Relaxed structures: Sn3SiGe4

In Sn3SiGe4, one Si atom in 4 was replaced by Al, Ga or Sb. All runs used one cell of 32 atoms, in which the atoms and the lattice relaxed.

Al substituting for Si in Sn3SiGe4 (P-43m), 1 in 4, relaxed in PBEsol (Quantum ESPRESSO):
{"group": "I-43m", "cell": {"a": 11.96}, "sites": [["Al", "2a", 0, 0, 0], ["Ge", "8c", 0.121, 0.121, 0.121], ["Ge", "24g", 0.1174, 0.1174, 0.6194], ["Si", "6b", 0, 0, 0.5], ["Sn", "24g", 0.0023, 0.2511, 0.2511]]}

Ga substituting for Si in Sn3SiGe4 (P-43m), 1 in 4, relaxed in PBEsol (Quantum ESPRESSO):
{"group": "I-43m", "cell": {"a": 11.953}, "sites": [["Ga", "2a", 0, 0, 0], ["Ge", "8c", 0.12, 0.12, 0.12], ["Ge", "24g", 0.1176, 0.1176, 0.6193], ["Si", "6b", 0, 0, 0.5], ["Sn", "24g", 0.0021, 0.2507, 0.2507]]}

Sb substituting for Si in Sn3SiGe4 (P-43m), 1 in 4, relaxed in PBEsol (Quantum ESPRESSO):
{"group": "I-43m", "cell": {"a": 12.046}, "sites": [["Ge", "8c", 0.1297, 0.1297, 0.1297], ["Ge", "24g", 0.1172, 0.1172, 0.6182], ["Sb", "2a", 0, 0, 0], ["Si", "6b", 0, 0, 0.5], ["Sn", "24g", 0.0018, 0.2533, 0.7467]]}
